Computed properties of Zr4AgIn3 (P4/mmm)

This crystal was derived from Zr4AuIn3 (P4/mmm) by replacing Au by Ag.

How was it computed?
The geometry is from r2SCAN (our DFT code, 500 eV cutoff) under symmetry constraints. Values from PBEsol (our DFT code), the machine-learned potential SevenNet-0 and optPBE-vdW (VASP) follow a separate relaxation.

Computing times, on virtual CPUs of a shared AMD EPYC server
Method | k-points | One run
r2SCAN (our DFT code) | 13×13×3 | 56 s on 1 CPU
PBEsol (our DFT code) | 13×13×3 | 48 s on 1 CPU
optPBE-vdW (VASP) | 13×13×3 | not given
r2SCAN+SOC (our DFT code) | 13×13×3 | 1.8 min on 2 CPUs
SevenNet-0 | n/a | under 1 s on 1 CPU
One run is the wall time to compute the 8-atom cell from scratch, at fixed geometry with those k-points, plus any analysis of its bands, orbitals and charges, which differs between methods.

optPBE-vdW is a nonlocal van der Waals functional whose exchange was fitted to molecular dimers. The density of states is a broadened average over interpolated bands, and can be 20% or more from the value at the Fermi level itself.

Where are the atoms?
The crystal is tetragonal (P4/mmm). Its primitive cell in JSON:
{"lattice_angstrom": [[3.1386, 0.0, 0.0], [0.0, 3.1386, 0.0], [0.0, 0.0, 17.3532]], "species": ["Zr", "Zr", "Zr", "Zr", "In", "In", "In", "Ag"], "fractional": [[0.0, 0.0, 0.1171], [0.0, 0.0, 0.8829], [0.0, 0.0, 0.3708], [0.0, 0.0, 0.6292], [0.5, 0.5, 0.5], [0.5, 0.5, 0.2438], [0.5, 0.5, 0.7562], [0.5, 0.5, 0.0]]}

What is known of its stability?
At 0 K, PBEsol finds no imaginary vibration at the zone centre.

What does the calculation predict?
Property | r2SCAN | PBEsol | SevenNet-0 | optPBE-vdW
Formation energy (eV/atom) | −0.336 | −0.320 | −0.264 | −0.240
Volume per atom (Å³) | 21.37 | 20.68 | 21.93 | 21.78
Bulk modulus (GPa) | 103 | 108 | 103 | n/a
Density of states at E_F (states/eV per atom) | 0.64 | 0.65 | n/a | 0.71
Shear modulus (GPa) | 49 | 51 | 23 | n/a
Debye temperature from elasticity (K) | 296 | 303 | 208 | n/a

It has no band gap in r2SCAN, and the states at the Fermi level are mainly Zr d.